Relaxed structures: Nb2AsP

Superlattices of Nb2AsP and Ta2AsP were built with (010) interfaces. Each has n planes of Nb and then n of Ta, and n was varied. Indices refer to the conventional cell of the ordered crystal (Imm2). On the tetragonal axes of the simpler crystal in which P and As aren't told apart, (010) is of the type {100}. Each stands free: its atoms and lattice relaxed, so the two kinds of layer share one in-plane lattice. The two pure crystals are given unstrained, in the same structure.

TaNbAsP (Pmm2), 1 + 1 superlattice, relaxed in PBE (VASP):
{"group": "Pmm2", "cell": {"a": 3.382, "b": 3.425, "c": 11.595}, "sites": [["As", "1a", 0, 0, 0.9171], ["As", "1d", 0.5, 0.5, 0.4171], ["Nb", "1b", 0, 0.5, 0.7449], ["Nb", "1d", 0.5, 0.5, 0.0046], ["P", "1b", 0, 0.5, 0.1677], ["P", "1c", 0.5, 0, 0.6675], ["Ta", "1a", 0, 0, 0.5051], ["Ta", "1c", 0.5, 0, 0.2455]]}

TaNbAsP (Pmn21), 2 + 2 superlattice, relaxed in PBE (VASP):
{"group": "Pmn2_1", "cell": {"a": 3.38, "b": 6.856, "c": 11.592}, "sites": [["As", "2a", 0, 0.3752, 0.9174], ["As", "2a", 0, 0.8746, 0.9168], ["Nb", "2a", 0, 0.3745, 0.5049], ["Nb", "2a", 0, 0.6243, 0.7453], ["P", "2a", 0, 0.125, 0.1674], ["P", "2a", 0, 0.6252, 0.1678], ["Ta", "2a", 0, 0.1255, 0.7451], ["Ta", "2a", 0, 0.8756, 0.5048]]}
